Relaxed structures from a DFT study of Cr on Si's site in Si (Fd-3m); neutral

They can include metastable forms, forms that only their symmetry keeps from distorting, and reference structures, such as a clean host or a free molecule. Many lattices were held, and may come from another functional.

A supercell with the defect (1 Cr and 63 Si atoms, net moment 2 μB), relaxed in r2SCAN:
64
Lattice="0 0 10.8796 0 -10.8796 0 10.8796 0 0" pbc="T T T"
Cr 0.68 -10.2 0.682
Si 6.12 -10.2 0.683
Si 3.408 -7.472 0.687
Si 8.832 -7.472 0.679
Si 0.68 -4.76 0.683
Si 6.12 -4.76 0.683
Si 3.407 -2.048 0.679
Si 8.832 -2.048 0.687
Si 4.761 -8.84 2.043
Si 2.04 -6.119 2.043
Si 7.475 -6.115 2.043
Si 4.765 -3.405 2.043
Si 10.2 -3.401 2.043
Si 7.478 -0.68 2.043
Si 10.168 -8.808 2.075
Si 2.072 -0.712 2.075
Si 3.408 -10.196 3.411
Si 8.832 -10.204 3.411
Si 0.684 -7.472 3.411
Si 6.121 -7.481 3.402
Si 3.399 -4.759 3.402
Si 8.841 -4.761 3.402
Si 0.676 -2.048 3.411
Si 6.119 -2.039 3.402
Si 2.04 -8.84 4.764
Si 7.475 -8.84 4.768
Si 4.76 -6.12 4.763
Si 10.2 -6.115 4.768
Si 2.04 -3.405 4.768
Si 7.48 -3.4 4.763
Si 4.764 -0.68 4.768
Si 10.2 -0.68 4.764
Si 0.68 -10.2 6.123
Si 6.12 -10.2 6.123
Si 3.399 -7.481 6.123
Si 8.841 -7.481 6.122
Si 0.68 -4.76 6.123
Si 6.12 -4.76 6.123
Si 3.399 -2.039 6.122
Si 8.841 -2.039 6.123
Si 4.765 -8.84 7.478
Si 10.2 -8.84 7.482
Si 2.04 -6.115 7.478
Si 7.48 -6.12 7.483
Si 4.76 -3.4 7.483
Si 10.2 -3.405 7.478
Si 2.04 -0.68 7.482
Si 7.475 -0.68 7.478
Si 3.408 -10.204 8.835
Si 8.832 -10.196 8.835
Si 0.676 -7.472 8.835
Si 6.119 -7.481 8.844
Si 3.399 -4.761 8.844
Si 8.841 -4.759 8.844
Si 0.684 -2.048 8.835
Si 6.12 -2.039 8.844
Si 2.073 -8.807 10.17
Si 7.478 -8.84 10.203
Si 4.765 -6.115 10.203
Si 10.2 -6.119 10.203
Si 2.04 -3.401 10.203
Si 7.475 -3.405 10.203
Si 4.761 -0.68 10.203
Si 10.167 -0.713 10.17

A supercell with the defect (1 Cr and 215 Si atoms, net moment 2 μB), relaxed in r2SCAN:
216
Lattice="0 0 16.3194 0 -16.3194 0 16.3194 0 0" pbc="T T T"
Cr 0.68 -15.64 0.68
Si 6.121 -15.64 0.68
Si 11.559 -15.64 0.68
Si 3.409 -12.911 0.683
Si 8.84 -12.919 0.68
Si 14.27 -12.911 0.676
Si 0.68 -10.199 0.68
Si 6.125 -10.195 0.681
Si 11.554 -10.195 0.678
Si 3.401 -7.48 0.68
Si 8.84 -7.48 0.68
Si 14.279 -7.48 0.68
Si 0.68 -4.761 0.68
Si 6.125 -4.765 0.678
Si 11.554 -4.765 0.681
Si 3.409 -2.049 0.676
Si 8.84 -2.041 0.68
Si 14.27 -2.049 0.683
Si 4.762 -14.279 2.04
Si 10.199 -14.279 2.04
Si 2.04 -11.557 2.04
Si 7.48 -11.559 2.041
Si 12.911 -11.551 2.039
Si 4.76 -8.839 2.041
Si 10.197 -8.837 2.041
Si 15.639 -8.839 2.04
Si 2.04 -6.12 2.04
Si 7.482 -6.122 2.041
Si 12.919 -6.12 2.041
Si 4.767 -3.408 2.039
Si 10.198 -3.4 2.041
Si 15.639 -3.402 2.04
Si 7.48 -0.68 2.04
Si 12.917 -0.68 2.04
Si 15.605 -14.245 2.074
Si 2.073 -0.714 2.074
Si 3.409 -15.636 3.409
Si 8.84 -15.64 3.4
Si 14.27 -15.643 3.409
Si 0.684 -12.911 3.409
Si 6.121 -12.92 3.4
Si 11.56 -12.92 3.399
Si 3.4 -10.199 3.4
Si 8.84 -10.2 3.4
Si 14.28 -10.2 3.399
Si 0.68 -7.48 3.4
Si 6.12 -7.48 3.4
Si 11.56 -7.48 3.4
Si 3.4 -4.76 3.399
Si 8.84 -4.76 3.4
Si 14.28 -4.761 3.4
Si 0.677 -2.049 3.409
Si 6.12 -2.04 3.399
Si 11.559 -2.04 3.4
Si 2.04 -14.279 4.762
Si 7.48 -14.279 4.761
Si 12.911 -14.28 4.768
Si 4.759 -11.56 4.759
Si 10.2 -11.559 4.76
Si 15.64 -11.551 4.768
Si 2.04 -8.839 4.761
Si 7.479 -8.84 4.76
Si 12.919 -8.84 4.76
Si 4.76 -6.119 4.76
Si 10.2 -6.119 4.76
Si 15.639 -6.12 4.761
Si 2.039 -3.408 4.768
Si 7.479 -3.4 4.76
Si 12.92 -3.399 4.759
Si 4.767 -0.679 4.768
Si 10.198 -0.68 4.761
Si 15.639 -0.68 4.762
Si 0.68 -15.64 6.12
Si 6.125 -15.638 6.125
Si 11.554 -15.641 6.125
Si 3.4 -12.92 6.12
Si 8.84 -12.919 6.12
Si 14.28 -12.92 6.119
Si 0.682 -10.195 6.125
Si 6.12 -10.2 6.119
Si 11.56 -10.2 6.119
Si 3.401 -7.48 6.12
Si 8.84 -7.48 6.12
Si 14.279 -7.48 6.12
Si 0.679 -4.765 6.125
Si 6.12 -4.76 6.119
Si 11.56 -4.76 6.119
Si 3.4 -2.04 6.119
Si 8.84 -2.041 6.12
Si 14.28 -2.04 6.12
Si 4.76 -14.279 7.481
Si 10.197 -14.278 7.482
Si 15.639 -14.279 7.481
Si 2.04 -11.559 7.481
Si 7.479 -11.559 7.48
Si 12.919 -11.559 7.479
Si 4.76 -8.84 7.48
Si 10.199 -8.839 7.48
Si 15.638 -8.837 7.482
Si 2.041 -6.122 7.482
Si 7.479 -6.119 7.48
Si 12.919 -6.119 7.48
Si 4.76 -3.4 7.479
Si 10.2 -3.4 7.48
Si 15.639 -3.4 7.481
Si 2.04 -0.68 7.481
Si 7.482 -0.681 7.482
Si 12.919 -0.68 7.481
Si 3.401 -15.64 8.839
Si 8.84 -15.64 8.839
Si 14.279 -15.64 8.839
Si 0.68 -12.919 8.839
Si 6.12 -12.919 8.84
Si 11.56 -12.919 8.839
Si 3.401 -10.2 8.84
Si 8.84 -10.2 8.839
Si 14.279 -10.2 8.839
Si 0.68 -7.48 8.839
Si 6.12 -7.48 8.839
Si 11.56 -7.48 8.839
Si 3.401 -4.76 8.839
Si 8.84 -4.76 8.839
Si 14.279 -4.76 8.84
Si 0.68 -2.041 8.839
Si 6.12 -2.041 8.839
Si 11.56 -2.041 8.84
Si 2.04 -14.279 10.199
Si 7.482 -14.278 10.198
Si 12.919 -14.279 10.199
Si 4.76 -11.559 10.2
Si 10.2 -11.559 10.2
Si 15.639 -11.559 10.199
Si 2.041 -8.837 10.198
Si 7.479 -8.839 10.2
Si 12.919 -8.84 10.2
Si 4.76 -6.119 10.2
Si 10.199 -6.119 10.2
Si 15.638 -6.122 10.198
Si 2.04 -3.4 10.199
Si 7.479 -3.4 10.2
Si 12.919 -3.4 10.2
Si 4.76 -0.68 10.199
Si 10.197 -0.681 10.198
Si 15.639 -0.68 10.199
Si 0.68 -15.64 11.558
Si 6.125 -15.641 11.554
Si 11.554 -15.638 11.554
Si 3.4 -12.92 11.56
Si 8.84 -12.919 11.559
Si 14.28 -12.92 11.558
Si 0.679 -10.195 11.554
Si 6.12 -10.2 11.56
Si 11.56 -10.2 11.56
Si 3.401 -7.48 11.559
Si 8.84 -7.48 11.559
Si 14.279 -7.48 11.559
Si 0.682 -4.765 11.554
Si 6.12 -4.76 11.56
Si 11.56 -4.76 11.56
Si 3.4 -2.04 11.558
Si 8.84 -2.041 11.559
Si 14.28 -2.04 11.56
Si 4.767 -14.28 12.912
Si 10.198 -14.279 12.919
Si 15.639 -14.279 12.918
Si 2.039 -11.551 12.912
Si 7.479 -11.559 12.92
Si 12.92 -11.56 12.921
Si 4.76 -8.84 12.92
Si 10.2 -8.84 12.919
Si 15.639 -8.839 12.919
Si 2.04 -6.12 12.919
Si 7.479 -6.119 12.919
Si 12.919 -6.119 12.92
Si 4.759 -3.399 12.921
Si 10.2 -3.4 12.92
Si 15.64 -3.408 12.912
Si 2.04 -0.68 12.918
Si 7.48 -0.68 12.919
Si 12.911 -0.679 12.912
Si 3.409 -15.643 14.27
Si 8.84 -15.64 14.279
Si 14.27 -15.636 14.27
Si 0.677 -12.911 14.27
Si 6.12 -12.92 14.28
Si 11.559 -12.92 14.279
Si 3.4 -10.2 14.28
Si 8.84 -10.2 14.279
Si 14.28 -10.199 14.279
Si 0.68 -7.48 14.279
Si 6.12 -7.48 14.279
Si 11.56 -7.48 14.279
Si 3.4 -4.761 14.279
Si 8.84 -4.76 14.279
Si 14.28 -4.76 14.28
Si 0.684 -2.049 14.27
Si 6.121 -2.04 14.279
Si 11.56 -2.04 14.28
Si 7.48 -14.279 15.64
Si 12.917 -14.279 15.64
Si 2.073 -14.245 15.606
Si 4.767 -11.551 15.641
Si 10.198 -11.559 15.639
Si 15.639 -11.557 15.64
Si 2.04 -8.839 15.64
Si 7.482 -8.837 15.639
Si 12.919 -8.839 15.639
Si 4.76 -6.12 15.639
Si 10.197 -6.122 15.639
Si 15.639 -6.12 15.64
Si 2.04 -3.402 15.64
Si 7.48 -3.4 15.639
Si 12.911 -3.408 15.641
Si 4.762 -0.68 15.64
Si 10.199 -0.68 15.64
Si 15.605 -0.714 15.606

A supercell with the defect (1 Cr and 63 Si atoms, net moment 2 μB), relaxed in HSE06 with r2SCAN's correction to the forces for the k-mesh:
64
Lattice="0 0 10.8634 0 -10.8634 0 10.8634 0 0" pbc="T T T"
Cr 0.677 -10.181 0.68
Si 6.111 -10.185 0.678
Si 3.407 -7.458 0.682
Si 8.816 -7.458 0.674
Si 0.68 -4.753 0.678
Si 6.112 -4.754 0.678
Si 3.407 -2.049 0.673
Si 8.816 -2.049 0.682
Si 4.753 -8.826 2.038
Si 2.035 -6.108 2.037
Si 7.461 -6.103 2.038
Si 4.758 -3.4 2.037
Si 10.183 -3.395 2.038
Si 7.466 -0.677 2.037
Si 10.135 -8.777 2.087
Si 2.084 -0.726 2.083
Si 3.406 -10.182 3.405
Si 8.816 -10.19 3.405
Si 0.684 -7.458 3.406
Si 6.112 -7.47 3.393
Si 3.395 -4.753 3.393
Si 8.828 -4.754 3.393
Si 0.676 -2.048 3.405
Si 6.111 -2.037 3.393
Si 2.035 -8.826 4.756
Si 7.461 -8.825 4.76
Si 4.751 -6.11 4.754
Si 10.183 -6.103 4.76
Si 2.036 -3.4 4.76
Si 7.468 -3.393 4.754
Si 4.758 -0.678 4.76
Si 10.184 -0.677 4.755
Si 0.68 -10.185 6.11
Si 6.112 -10.186 6.109
Si 3.395 -7.471 6.11
Si 8.828 -7.47 6.109
Si 0.68 -4.754 6.109
Si 6.112 -4.754 6.11
Si 3.395 -2.037 6.109
Si 8.829 -2.038 6.11
Si 4.758 -8.826 7.463
Si 10.184 -8.826 7.469
Si 2.036 -6.104 7.463
Si 7.468 -6.11 7.47
Si 4.751 -3.393 7.47
Si 10.184 -3.401 7.463
Si 2.035 -0.678 7.468
Si 7.462 -0.678 7.463
Si 3.408 -10.19 8.814
Si 8.816 -10.182 8.815
Si 0.676 -7.458 8.815
Si 6.111 -7.471 8.826
Si 3.395 -4.755 8.826
Si 8.829 -4.753 8.826
Si 0.685 -2.05 8.814
Si 6.113 -2.037 8.826
Si 2.085 -8.779 10.137
Si 10.137 -0.726 10.138
Si 7.466 -8.826 10.186
Si 4.758 -6.104 10.185
Si 10.184 -6.108 10.186
Si 2.036 -3.396 10.186
Si 7.462 -3.4 10.185
Si 4.754 -0.678 10.186

A supercell with the defect (1 Cr and 63 Si atoms, net moment 2 μB), relaxed in PBEsol with r2SCAN's correction to the forces for the k-mesh:
64
Lattice="0 0 10.8716 0 -10.8716 0 10.8716 0 0" pbc="T T T"
Cr 0.68 -10.193 0.679
Si 6.116 -10.193 0.679
Si 3.402 -7.472 0.683
Si 8.83 -7.472 0.674
Si 0.68 -4.757 0.679
Si 6.116 -4.757 0.679
Si 3.402 -2.043 0.674
Si 8.83 -2.043 0.683
Si 4.756 -8.833 2.039
Si 2.037 -6.113 2.039
Si 7.471 -6.112 2.039
Si 4.758 -3.399 2.039
Si 10.192 -3.397 2.039
Si 7.472 -0.678 2.039
Si 10.18 -8.821 2.051
Si 2.049 -0.69 2.051
Si 3.402 -10.188 3.4
Si 8.83 -10.198 3.4
Si 0.685 -7.472 3.4
Si 6.117 -7.476 3.395
Si 3.397 -4.756 3.395
Si 8.835 -4.758 3.395
Si 0.676 -2.043 3.4
Si 6.115 -2.038 3.395
Si 2.037 -8.833 4.758
Si 7.471 -8.832 4.76
Si 4.755 -6.115 4.757
Si 10.191 -6.112 4.76
Si 2.038 -3.399 4.76
Si 7.474 -3.396 4.757
Si 4.758 -0.679 4.76
Si 10.192 -0.678 4.758
Si 0.68 -10.193 6.114
Si 6.116 -10.193 6.114
Si 3.397 -7.476 6.115
Si 8.835 -7.476 6.114
Si 0.68 -4.757 6.114
Si 6.116 -4.757 6.114
Si 3.397 -2.038 6.114
Si 8.835 -2.038 6.115
Si 4.758 -8.832 7.472
Si 10.192 -8.833 7.474
Si 2.038 -6.112 7.472
Si 7.474 -6.115 7.475
Si 4.755 -3.396 7.475
Si 10.191 -3.399 7.472
Si 2.037 -0.678 7.474
Si 7.471 -0.679 7.472
Si 3.402 -10.198 8.829
Si 8.83 -10.188 8.829
Si 0.676 -7.472 8.829
Si 6.115 -7.476 8.833
Si 3.397 -4.758 8.833
Si 8.835 -4.756 8.833
Si 0.685 -2.043 8.829
Si 6.117 -2.038 8.833
Si 2.049 -8.821 10.181
Si 7.472 -8.833 10.194
Si 4.758 -6.112 10.193
Si 10.192 -6.113 10.194
Si 2.037 -3.397 10.194
Si 7.471 -3.399 10.193
Si 4.756 -0.678 10.194
Si 10.18 -0.69 10.181
